Relaxed structures: CeO2

A uniaxial stress strained CeO2 along [110]. Positive strain is tensile. The atoms and the rest of the lattice relaxed, so that the only stress is the imposed one.

CeO2 (Fm-3m), relaxed in PBE (GPAW):
{"group": "Fm-3m", "cell": {"a": 5.47}, "sites": [["Ce", "4a", 0, 0, 0], ["O", "8c", 0.25, 0.25, 0.25]]}

CeO2 (Fm-3m), relaxed in PBE+D3(BJ) (CP2K):
{"group": "Fm-3m", "cell": {"a": 5.446}, "sites": [["Ce", "4a", 0, 0, 0], ["O", "8c", 0.25, 0.25, 0.25]]}

CeO2 (Fm-3m), -2% uniaxial strain along [110], relaxed in PBE (GPAW):
{"group": "Immm", "cell": {"a": 3.791, "b": 3.915, "c": 5.484}, "sites": [["Ce", "2a", 0, 0, 0], ["O", "4j", 0, 0.5, 0.2493]]}

CeO2 (Fm-3m), -2% uniaxial strain along [110], relaxed in PBE+D3(BJ) (CP2K):
{"group": "Immm", "cell": {"a": 3.774, "b": 3.897, "c": 5.461}, "sites": [["Ce", "2a", 0, 0, 0], ["O", "4j", 0, 0.5, 0.2494]]}

CeO2 (Fm-3m), -1% uniaxial strain along [110], relaxed in PBE (GPAW):
{"group": "Immm", "cell": {"a": 3.829, "b": 3.891, "c": 5.477}, "sites": [["Ce", "2a", 0, 0, 0], ["O", "4j", 0, 0.5, 0.2497]]}

CeO2 (Fm-3m), -1% uniaxial strain along [110], relaxed in PBE+D3(BJ) (CP2K):
{"group": "Immm", "cell": {"a": 3.813, "b": 3.874, "c": 5.453}, "sites": [["Ce", "2a", 0, 0, 0], ["O", "4j", 0, 0.5, 0.2498]]}

CeO2 (Fm-3m), +1% uniaxial strain along [110], relaxed in PBE (GPAW):
{"group": "Immm", "cell": {"a": 3.846, "b": 3.907, "c": 5.464}, "sites": [["Ce", "2a", 0, 0, 0], ["O", "4j", 0, 0.5, 0.2497]]}

CeO2 (Fm-3m), +1% uniaxial strain along [110], relaxed in PBE+D3(BJ) (CP2K):
{"group": "Immm", "cell": {"a": 3.829, "b": 3.89, "c": 5.439}, "sites": [["Ce", "2a", 0, 0, 0], ["O", "4j", 0, 0.5, 0.2498]]}

CeO2 (Fm-3m), +2% uniaxial strain along [110], relaxed in PBE (GPAW):
{"group": "Immm", "cell": {"a": 3.825, "b": 3.945, "c": 5.458}, "sites": [["Ce", "2a", 0, 0, 0], ["O", "4j", 0, 0.5, 0.2495]]}

CeO2 (Fm-3m), +2% uniaxial strain along [110], relaxed in r2SCAN (VASP):
{"group": "Immm", "cell": {"a": 3.802, "b": 3.92, "c": 5.422}, "sites": [["Ce", "2a", 0, 0, 0], ["O", "4j", 0, 0.5, 0.2494]]}

CeO2 (Fm-3m), +2% uniaxial strain along [110], relaxed in PBE+D3(BJ) (CP2K):
{"group": "Immm", "cell": {"a": 3.809, "b": 3.928, "c": 5.432}, "sites": [["Ce", "2a", 0, 0, 0], ["O", "4j", 0, 0.5, 0.2497]]}

CeO2 (Fm-3m), +2% uniaxial strain along [110], other dimensions held, relaxed in PBE (GPAW):
{"group": "Immm", "cell": {"a": 3.868, "b": 3.945, "c": 5.47}, "sites": [["Ce", "2a", 0, 0, 0], ["O", "4j", 0, 0.5, 0.2498]]}

CeO2 (Fm-3m), +2% uniaxial strain along [110], other dimensions held, relaxed in PBE+D3(BJ) (CP2K):
{"group": "Immm", "cell": {"a": 3.851, "b": 3.928, "c": 5.446}, "sites": [["Ce", "2a", 0, 0, 0], ["O", "4j", 0, 0.5, 0.25]]}
